Al4HfZrO10 (Amm2)

Al4HfZrO10 was built from Al2ZrO5 (Cmcm; itself made from Al2HfO5 by substitution) by replacing 50% of the Zr by Hf in an ordered pattern.

How was it computed?
VASP relaxed the cell in r2SCAN, with PBE PAW potentials (O, Al, Zr_sv, Hf_pv), a 520 eV cutoff, Gaussian smearing of 0.02 eV. That geometry also served for the hybrid HSE06@PBE (GPAW). A copy was also relaxed with PBEsol (VASP).

Computing times, on virtual CPUs of a shared server
Method | k-points | One run
r2SCAN (VASP) | 8×8×3 | not given
r2SCAN (GPAW) | 8×8×3 | 11 min on 8 CPUs
PBEsol (VASP) | 8×8×3 | not given
mBJ (VASP) | 8×8×3 | not given
HSE06@PBE (GPAW) | 4×4×2 | 12 min on 4 CPUs
One run is the wall time to compute the 16-atom cell from scratch, at fixed geometry with those k-points, plus any analysis of its bands, orbitals and charges, which differs between methods.

A machine-learned potential finds that this structure, once disturbed, distorts and gains at least 8 meV per atom.

What does the calculation predict?
Property | r2SCAN | HSE06@PBE | PBEsol
Band gap (eV) | 5.41 | 6.85 | 4.84
Formation energy (eV/atom) | −3.457 | n/a | −3.232
Volume per atom (Å³) | 11.05 | n/a | 11.07
Harmonic-mean electron mass (m_e) | 1.624 | n/a | n/a

In r2SCAN the gap is indirect; the valence edge is mainly O p; the conduction edge is mainly Zr d. mBJ in the program VASP disagrees on the harmonic-mean electron mass, giving 4.553 m_e.

What is known of its stability?
At 0 K, the machine-learned potential MACE-MPA-0 finds it unstable, with imaginary vibration in a supercell of 64 atoms (down to 113i cm⁻¹).

Where are the atoms?
data_Al4HfZrO10
_symmetry_space_group_name_H-M 'Amm2'
_symmetry_Int_Tables_number 38
_cell_length_a 10.226
_cell_length_b 3.633
_cell_length_c 9.521
_cell_angle_alpha 90
_cell_angle_beta 90
_cell_angle_gamma 90
loop_
_atom_site_label
_atom_site_fract_x
_atom_site_fract_y
_atom_site_fract_z
O1 0.1867 0 0.3105
O2 0.3094 0 0.69
O3 0.136 0 0.0405
O4 0.3612 0 0.9602
O5 0 0 0.7769
O6 0.5 0 0.2195
Al1 0.2957 0 0.1371
Al2 0.2009 0 0.8632
Hf1 0 0 0.1884
Zr1 0.5 0 0.8124